Relaxed structures: RhPt4Cu7

The amount of Ag in RhPt4Cu7 was varied, by putting it in place of one Pt atom (site 1 of 2) in cells of 48 and 12 atoms. In each cell the atoms and the lattice relaxed.

Ag substituting for Pt (site 1 of 2) in RhPt4Cu7 (P-3m1), 6.25% Ag, relaxed in r2SCAN:
{"group": "P3m1", "cell": {"a": 5.383, "c": 25.29}, "sites": [["Ag", "1a", 0, 0, 0.1672], ["Cu", "1a", 0, 0, 0.6701], ["Cu", "1a", 0, 0, 0.9175], ["Cu", "1b", "1/3", "2/3", 0.2523], ["Cu", "1b", "1/3", "2/3", 0.5002], ["Cu", "1b", "1/3", "2/3", 0.7471], ["Cu", "1c", "2/3", "1/3", 0.0831], ["Cu", "1c", "2/3", "1/3", 0.3309], ["Cu", "3d", 0.0001, 0.5, 0.6702], ["Cu", "3d", 0.1667, 0.3335, 0.33], ["Cu", "3d", 0.1695, 0.339, 0.0817], ["Cu", "3d", 0.3331, 0.1665, 0.747], ["Cu", "3d", 0.3331, 0.1666, 0.5002], ["Cu", "3d", 0.3375, 0.1687, 0.2536], ["Cu", "3d", 0.5006, 0.0013, 0.9171], ["Pt", "1a", 0, 0, 0.4154], ["Pt", "1c", "2/3", "1/3", 0.585], ["Pt", "1c", "2/3", "1/3", 0.832], ["Pt", "3d", 0, 0.5, 0.1678], ["Pt", "3d", 0.0001, 0.5001, 0.4155], ["Pt", "3d", 0.1666, 0.3333, 0.8321], ["Pt", "3d", 0.1667, 0.3333, 0.585], ["Rh", "1b", "1/3", "2/3", 0.9987], ["Rh", "3d", 0.3338, 0.1669, 0]]}

Ag substituting for Pt (site 1 of 2) in RhPt4Cu7 (P-3m1), 6.25% Ag, relaxed in PBEsol:
{"group": "P3m1", "cell": {"a": 5.35, "c": 25.212}, "sites": [["Ag", "1a", 0, 0, 0.1673], ["Cu", "1a", 0, 0, 0.67], ["Cu", "1a", 0, 0, 0.9174], ["Cu", "1b", "1/3", "2/3", 0.2523], ["Cu", "1b", "1/3", "2/3", 0.5002], ["Cu", "1b", "1/3", "2/3", 0.7472], ["Cu", "1c", "2/3", "1/3", 0.0831], ["Cu", "1c", "2/3", "1/3", 0.3309], ["Cu", "3d", 0.0001, 0.5, 0.67], ["Cu", "3d", 0.1667, 0.3334, 0.3302], ["Cu", "3d", 0.1691, 0.3382, 0.0819], ["Cu", "3d", 0.3331, 0.1666, 0.7471], ["Cu", "3d", 0.3332, 0.1666, 0.5002], ["Cu", "3d", 0.3368, 0.1684, 0.2534], ["Cu", "3d", 0.5005, 0.001, 0.9171], ["Pt", "1a", 0, 0, 0.4154], ["Pt", "1c", "2/3", "1/3", 0.5849], ["Pt", "1c", "2/3", "1/3", 0.832], ["Pt", "3d", 0, 0.5, 0.1678], ["Pt", "3d", 0.0001, 0.5001, 0.4155], ["Pt", "3d", 0.1666, 0.3333, 0.8321], ["Pt", "3d", 0.1667, 0.3333, 0.585], ["Rh", "1b", "1/3", "2/3", 0.9989], ["Rh", "3d", 0.3337, 0.1669, 0]]}

Ag substituting for Pt (site 1 of 2) in RhPt4Cu7 (P-3m1), 6.25% Ag, relaxed in HSE06:
{"group": "P3m1", "cell": {"a": 5.387, "c": 25.59}, "sites": [["Ag", "1a", 0, 0, 0.1666], ["Cu", "1a", 0, 0, 0.6694], ["Cu", "1a", 0, 0, 0.9176], ["Cu", "1b", "1/3", "2/3", 0.2517], ["Cu", "1b", "1/3", "2/3", 0.5003], ["Cu", "1b", "1/3", "2/3", 0.7479], ["Cu", "1c", "2/3", "1/3", 0.0826], ["Cu", "1c", "2/3", "1/3", 0.3318], ["Cu", "3d", 0.0001, 0.5, 0.6695], ["Cu", "3d", 0.1666, 0.3332, 0.3309], ["Cu", "3d", 0.1694, 0.3388, 0.0812], ["Cu", "3d", 0.3331, 0.1665, 0.7479], ["Cu", "3d", 0.3332, 0.1666, 0.5003], ["Cu", "3d", 0.3374, 0.1687, 0.253], ["Cu", "3d", 0.5005, 0.0011, 0.9171], ["Pt", "1a", 0, 0, 0.4158], ["Pt", "1c", "2/3", "1/3", 0.5849], ["Pt", "1c", "2/3", "1/3", 0.8322], ["Pt", "3d", 0.0001, 0.5, 0.1674], ["Pt", "3d", 0.0001, 0.5, 0.4158], ["Pt", "3d", 0.1666, 0.3333, 0.8323], ["Pt", "3d", 0.1667, 0.3333, 0.5849], ["Rh", "1b", "1/3", "2/3", 0.9986], ["Rh", "3d", 0.3342, 0.1671, 0.9998]]}

Ag substituting for Pt (site 1 of 2) in RhPt4Cu7 (P-3m1), 25% Ag, relaxed in r2SCAN:
12
Lattice="2.6926 0 0 -1.3463 2.3319 0 0 0 25.465" pbc="T T T"
Cu 1.346 0.777 2.018
Ag 0 1.555 4.258
Cu 0 0 6.515
Cu 1.346 0.777 8.467
Pt 0 1.555 10.623
Cu 0 0 12.767
Pt 1.346 0.777 14.912
Cu 0 1.555 17.065
Cu 0 0 19.011
Pt 1.346 0.777 21.164
Cu 0 1.555 23.318
Rh 0 0 25.404

Ag substituting for Pt (site 1 of 2) in RhPt4Cu7 (P-3m1), 25% Ag, relaxed in PBEsol:
12
Lattice="2.677 0 0 -1.3385 2.3184 0 0 0 25.3465" pbc="T T T"
Cu 1.339 0.773 2.021
Ag 0 1.546 4.238
Cu 0 0 6.471
Cu 1.339 0.773 8.421
Pt 0 1.546 10.567
Cu 0 0 12.703
Pt 1.339 0.773 14.839
Cu 0 1.546 16.983
Cu 0 0 18.928
Pt 1.339 0.773 21.071
Cu 0 1.546 23.215
Rh 0 0 25.295

Ag substituting for Pt (site 1 of 2) in RhPt4Cu7 (P-3m1), 25% Ag, relaxed in HSE06:
12
Lattice="2.6902 0 0 -1.3451 2.3298 0 0 0 25.9179" pbc="T T T"
Cu 1.345 0.777 2.041
Ag 0 1.553 4.319
Cu 0 0 6.619
Cu 1.345 0.777 8.629
Pt 0 1.553 10.817
Cu 0 0 12.994
Pt 1.345 0.777 15.17
Cu 0 1.553 17.358
Cu 0 0 19.37
Pt 1.345 0.777 21.553
Cu 0 1.553 23.739
Rh 0 0 25.857
